Relaxed structures: InAuNiSn

Films of InAuNiSn with (010) faces were cut to different thicknesses. Each has the bulk's composition, and bare surfaces. Indices refer to the conventional cell of the ordered crystal (C2/m). On the hexagonal axes of the simpler crystal in which In and Sn aren't told apart, (010) is of the type {11-20}. The in-plane lattice was held at the bulk's, and all atoms relaxed.

InAuNiSn (C2/m), relaxed in PBEsol:
{"group": "C2/m", "cell": {"a": 12.608, "b": 4.138, "c": 7.151, "beta": 124.47}, "sites": [["Au", "4i", 0.2495, 0.5, 0.7577], ["In", "4i", 0.1126, 0.5, 0.2783], ["Ni", "2a", 0, 0, 0], ["Ni", "2d", 0, 0.5, 0.5], ["Sn", "4i", 0.1003, 0, 0.7676]]}

InAuNiSn (C2/m), relaxed in r2SCAN+rVV10:
{"group": "C2/m", "cell": {"a": 12.626, "b": 4.142, "c": 7.142, "beta": 124.34}, "sites": [["Au", "4i", 0.2495, 0.5, 0.7579], ["In", "4i", 0.1125, 0.5, 0.2778], ["Ni", "2a", 0, 0, 0], ["Ni", "2d", 0, 0.5, 0.5], ["Sn", "4i", 0.0994, 0, 0.7663]]}

The (010) surface of InAuNiSn (C2/m), 4.1 Å film, relaxed in r2SCAN:
16
Lattice="10.4612 -0.0037 0 -0.0116 7.1824 0 0 0 15.0687" pbc="T T F"
Sn 4.483 1.801 5.957
Sn 5.966 5.378 5.957
In 9.102 1.797 6.216
In 1.347 5.382 6.216
Ni 0 0 7.5
Au 2.615 0.335 7.531
Au 2.61 3.254 7.538
Ni -0.006 3.591 7.517
Au 7.84 3.925 7.538
Au 7.835 6.843 7.531
Ni 5.231 -0.002 7.552
Ni 5.225 3.589 7.568
In 6.584 1.789 8.852
In 3.866 5.39 8.852
Sn 0.742 1.789 9.111
Sn 9.708 5.39 9.111

The (010) surface of InAuNiSn (C2/m), 4.1 Å film, relaxed in PBEsol:
16
Lattice="10.3945 -0.0012 0 -0.0098 7.1504 0 0 0 15.0687" pbc="T T F"
Sn 4.495 1.795 5.98
Sn 5.89 5.355 5.98
In 8.993 1.791 6.246
In 1.391 5.358 6.246
Ni 0 0 7.463
Au 2.598 0.362 7.529
Au 2.594 3.212 7.539
Ni -0.005 3.575 7.481
Au 7.791 3.937 7.539
Au 7.786 6.787 7.529
Ni 5.197 -0.001 7.588
Ni 5.192 3.575 7.605
In 6.593 1.782 8.822
In 3.791 5.367 8.822
Sn 0.697 1.78 9.089
Sn 9.687 5.369 9.089

The (010) surface of InAuNiSn (C2/m), 4.1 Å film, relaxed in r2SCAN+rVV10:
16
Lattice="10.4255 -0.003 0 -0.0111 7.1425 0 0 0 15.0687" pbc="T T F"
Sn 4.481 1.79 5.964
Sn 5.934 5.349 5.964
In 9.06 1.787 6.206
In 1.354 5.353 6.206
Ni 0 0 7.483
Au 2.606 0.335 7.531
Au 2.601 3.235 7.538
Ni -0.006 3.571 7.498
Au 7.813 3.905 7.538
Au 7.808 6.804 7.531
Ni 5.213 -0.001 7.57
Ni 5.207 3.57 7.586
In 6.573 1.78 8.863
In 3.842 5.36 8.863
Sn 0.726 1.779 9.105
Sn 9.688 5.36 9.105

The (010) surface of InAuNiSn (C2/m), 6.2 Å film, relaxed in r2SCAN:
24
Lattice="10.4612 -0.0037 0 -0.0116 7.1824 0 0 0 17.1373" pbc="T T F"
Sn 4.23 1.23 6.459
In 9.253 1.249 6.548
In 1.197 5.929 6.548
Sn 6.219 5.948 6.459
Au 2.613 3.537 6.6
Ni -0.006 3.591 6.634
Ni 5.225 3.589 6.552
Au 7.836 3.641 6.6
Ni 0 0 8.569
Ni 5.231 -0.002 8.569
Au 2.657 0.094 8.569
Sn 1.032 2.353 8.569
In 6.293 2.374 8.569
In 4.157 4.804 8.569
Sn 9.418 4.826 8.569
Au 7.793 7.085 8.569
Au 2.613 3.537 10.538
Ni -0.006 3.591 10.503
Au 7.836 3.641 10.538
In 9.253 1.249 10.59
Ni 5.225 3.589 10.585
In 1.197 5.929 10.59
Sn 4.23 1.23 10.679
Sn 6.219 5.948 10.679

The (010) surface of InAuNiSn (C2/m), 6.2 Å film, relaxed in PBEsol:
24
Lattice="10.3945 -0.0012 0 -0.0098 7.1504 0 0 0 17.1373" pbc="T T F"
Sn 4.185 1.228 6.477
Sn 6.2 5.921 6.477
In 9.196 1.25 6.563
Au 2.598 3.523 6.594
Ni -0.005 3.575 6.635
Ni 5.192 3.575 6.558
Au 7.786 3.626 6.594
In 1.189 5.899 6.563
Ni 0 0 8.569
Ni 5.197 -0.001 8.569
Au 2.637 0.091 8.569
Sn 1.045 2.348 8.569
In 6.272 2.367 8.569
In 4.113 4.782 8.569
Sn 9.34 4.802 8.569
Au 7.748 7.058 8.569
Au 2.598 3.523 10.543
Ni -0.005 3.575 10.502
Au 7.786 3.626 10.543
In 9.196 1.25 10.574
Ni 5.192 3.575 10.58
In 1.189 5.899 10.574
Sn 4.185 1.228 10.66
Sn 6.2 5.921 10.66

The (010) surface of InAuNiSn (C2/m), 6.2 Å film, relaxed in r2SCAN+rVV10:
24
Lattice="10.4255 -0.003 0 -0.0111 7.1425 0 0 0 17.1373" pbc="T T F"
Sn 4.206 1.216 6.46
In 9.221 1.233 6.549
In 1.193 5.906 6.549
Sn 6.208 5.923 6.46
Au 2.605 3.52 6.605
Ni -0.006 3.571 6.632
Ni 5.207 3.57 6.551
Au 7.81 3.62 6.605
Ni 0 0 8.569
Ni 5.213 -0.001 8.569
Au 2.648 0.092 8.569
Sn 1.029 2.344 8.569
In 6.272 2.364 8.569
In 4.142 4.776 8.569
Sn 9.385 4.796 8.569
Au 7.766 7.048 8.569
Au 2.605 3.52 10.532
Ni -0.006 3.571 10.506
Au 7.81 3.62 10.532
In 9.221 1.233 10.589
Ni 5.207 3.57 10.586
In 1.193 5.906 10.589
Sn 4.206 1.216 10.677
Sn 6.208 5.923 10.677

The (010) surface of InAuNiSn (C2/m), 8.3 Å film, relaxed in r2SCAN:
32
Lattice="10.4612 -0.0037 0 -0.0116 7.1824 0 0 0 19.206" pbc="T T F"
Sn 4.326 1.25 6.5
In 9.253 1.289 6.486
In 1.196 5.889 6.486
Sn 6.123 5.929 6.5
Au 2.634 3.526 6.589
Ni -0.006 3.591 6.63
Ni 5.225 3.589 6.648
Au 7.816 3.653 6.589
Ni 0 0 8.431
Au 2.643 0.076 8.501
Au 7.806 7.103 8.501
Ni 5.231 -0.002 8.623
Sn 1.053 2.361 8.567
Sn 9.396 4.818 8.567
In 6.366 2.396 8.665
In 4.084 4.782 8.665
In 9.32 1.189 10.541
In 1.129 5.989 10.541
Sn 4.172 1.229 10.639
Ni -0.006 3.591 10.583
Sn 6.278 5.95 10.639
Au 2.581 3.514 10.705
Au 7.868 3.665 10.705
Ni 5.225 3.589 10.775
Ni 0 0 12.558
Ni 5.231 -0.002 12.576
Au 2.591 0.063 12.617
Au 7.859 7.115 12.617
Sn 0.898 2.34 12.706
In 6.433 2.296 12.72
Sn 9.551 4.839 12.706
In 4.017 4.882 12.72

The (010) surface of InAuNiSn (C2/m), 8.3 Å film, relaxed in PBEsol:
32
Lattice="10.3945 -0.0012 0 -0.0098 7.1504 0 0 0 19.206" pbc="T T F"
Sn 4.279 1.251 6.523
In 9.201 1.29 6.514
In 1.183 5.859 6.514
Sn 6.106 5.898 6.523
Au 2.617 3.512 6.591
Ni -0.005 3.575 6.642
Ni 5.192 3.575 6.648
Au 7.768 3.638 6.591
Ni 0 0 8.445
Au 2.626 0.07 8.503
Au 7.759 7.079 8.503
Ni 5.197 -0.001 8.626
Sn 1.067 2.353 8.577
Sn 9.318 4.796 8.577
In 6.335 2.391 8.665
In 4.05 4.758 8.665
In 9.252 1.182 10.541
In 1.133 5.967 10.541
Sn 4.126 1.221 10.629
Ni -0.005 3.575 10.58
Sn 6.259 5.928 10.629
Au 2.567 3.505 10.703
Au 7.818 3.645 10.703
Ni 5.192 3.575 10.761
Ni 0 0 12.558
Ni 5.197 -0.001 12.564
Au 2.576 0.063 12.615
Au 7.809 7.086 12.615
Sn 0.913 2.323 12.683
In 6.386 2.283 12.692
Sn 9.471 4.826 12.683
In 3.999 4.866 12.692

The (010) surface of InAuNiSn (C2/m), 8.3 Å film, relaxed in r2SCAN+rVV10:
32
Lattice="10.4255 -0.003 0 -0.0111 7.1425 0 0 0 19.206" pbc="T T F"
Sn 4.299 1.239 6.504
In 9.227 1.271 6.489
In 1.187 5.869 6.489
Sn 6.115 5.901 6.504
Au 2.622 3.511 6.599
Ni -0.006 3.571 6.632
Au 7.792 3.629 6.599
Ni 5.207 3.57 6.651
Ni 0 0 8.442
Au 2.633 0.073 8.506
Au 7.781 7.067 8.506
Ni 5.213 -0.001 8.621
Sn 1.052 2.353 8.574
Sn 9.362 4.787 8.574
In 6.348 2.386 8.665
In 4.066 4.754 8.665
In 9.285 1.181 10.541
In 1.13 5.959 10.541
Sn 4.155 1.217 10.632
Ni -0.006 3.571 10.585
Sn 6.26 5.922 10.632
Au 2.574 3.497 10.7
Au 7.84 3.643 10.7
Ni 5.207 3.57 10.764
Ni 0 0 12.555
Ni 5.213 -0.001 12.575
Au 2.585 0.059 12.607
Au 7.829 7.081 12.607
Sn 0.908 2.331 12.702
In 6.406 2.296 12.717
In 4.009 4.844 12.717
Sn 9.506 4.809 12.702

The (010) surface of InAuNiSn (C2/m), 10.3 Å film, relaxed in r2SCAN:
40
Lattice="10.4612 -0.0037 0 -0.0116 7.1824 0 0 0 21.2747" pbc="T T F"
Sn 4.271 1.227 6.432
Sn 6.179 5.952 6.432
In 9.276 1.266 6.481
Au 2.607 3.508 6.535
Au 7.843 3.671 6.535
In 1.174 5.912 6.481
Ni -0.006 3.591 6.627
Ni 5.225 3.589 6.574
Ni 0 0 8.51
Au 2.632 0.072 8.511
Au 7.817 7.107 8.511
Ni 5.231 -0.002 8.557
Sn 1.042 2.378 8.591
In 6.37 2.389 8.562
In 4.079 4.79 8.562
Sn 9.407 4.801 8.591
Sn 4.186 1.194 10.637
In 9.272 1.153 10.637
Ni -0.006 3.591 10.637
Au 2.617 3.552 10.637
Ni 5.225 3.589 10.637
Au 7.833 3.627 10.637
In 1.177 6.026 10.637
Sn 6.263 5.985 10.637
Ni 5.231 -0.002 12.718
Sn 1.042 2.378 12.683
In 6.37 2.389 12.713
In 4.079 4.79 12.713
Sn 9.407 4.801 12.683
Ni 0 0 12.765
Au 2.632 0.072 12.764
Au 7.817 7.107 12.764
Ni -0.006 3.591 14.648
Au 2.607 3.508 14.74
Ni 5.225 3.589 14.7
Au 7.843 3.671 14.74
Sn 4.271 1.227 14.842
In 9.276 1.266 14.793
In 1.174 5.912 14.793
Sn 6.179 5.952 14.842

The (010) surface of InAuNiSn (C2/m), 10.3 Å film, relaxed in PBEsol:
40
Lattice="10.3945 -0.0012 0 -0.0098 7.1504 0 0 0 21.2747" pbc="T T F"
Sn 4.227 1.226 6.467
In 9.216 1.272 6.523
Au 2.592 3.49 6.543
Au 7.793 3.659 6.543
In 1.169 5.877 6.523
Sn 6.158 5.924 6.467
Ni -0.005 3.575 6.646
Ni 5.192 3.575 6.589
Ni 0 0 8.524
Au 2.616 0.069 8.526
Au 7.768 7.08 8.526
Ni 5.197 -0.001 8.574
Sn 1.059 2.368 8.604
In 6.34 2.382 8.572
In 4.044 4.767 8.572
Sn 9.326 4.781 8.604
Sn 4.143 1.194 10.637
In 9.215 1.151 10.637
Au 2.599 3.543 10.637
Ni -0.005 3.575 10.637
Ni 5.192 3.575 10.637
Au 7.785 3.606 10.637
In 1.169 5.998 10.637
Sn 6.241 5.955 10.637
Ni 5.197 -0.001 12.7
Au 2.616 0.069 12.749
Sn 1.059 2.368 12.671
In 6.34 2.382 12.702
In 4.044 4.767 12.702
Sn 9.326 4.781 12.671
Au 7.768 7.08 12.749
Ni 0 0 12.75
Ni -0.005 3.575 14.628
Au 2.592 3.49 14.732
Ni 5.192 3.575 14.686
Au 7.793 3.659 14.732
Sn 4.227 1.226 14.808
In 9.216 1.272 14.752
In 1.169 5.877 14.752
Sn 6.158 5.924 14.808

The (010) surface of InAuNiSn (C2/m), 10.3 Å film, relaxed in r2SCAN+rVV10:
40
Lattice="10.4255 -0.003 0 -0.0111 7.1425 0 0 0 21.2747" pbc="T T F"
Sn 4.246 1.215 6.446
Sn 6.168 5.925 6.446
In 9.244 1.25 6.494
In 1.17 5.89 6.494
Au 2.597 3.491 6.553
Ni -0.006 3.571 6.634
Ni 5.207 3.57 6.585
Au 7.817 3.648 6.553
Ni 0 0 8.522
Au 2.623 0.07 8.523
Au 7.791 7.069 8.523
Ni 5.213 -0.001 8.566
Sn 1.041 2.367 8.599
In 6.35 2.377 8.571
In 4.065 4.762 8.571
Sn 9.373 4.772 8.599
In 9.239 1.146 10.637
Sn 4.166 1.186 10.637
Au 2.607 3.532 10.637
Ni -0.006 3.571 10.637
Ni 5.207 3.57 10.637
Au 7.807 3.607 10.637
In 1.175 5.993 10.637
Sn 6.249 5.953 10.637
Ni 5.213 -0.001 12.709
Sn 1.041 2.367 12.675
In 6.35 2.377 12.703
In 4.065 4.762 12.703
Sn 9.373 4.772 12.675
Ni 0 0 12.752
Au 2.623 0.07 12.752
Au 7.791 7.069 12.752
Ni -0.006 3.571 14.641
Au 2.597 3.491 14.721
Ni 5.207 3.57 14.69
Au 7.817 3.648 14.721
Sn 4.246 1.215 14.829
In 9.244 1.25 14.781
In 1.17 5.89 14.781
Sn 6.168 5.925 14.829
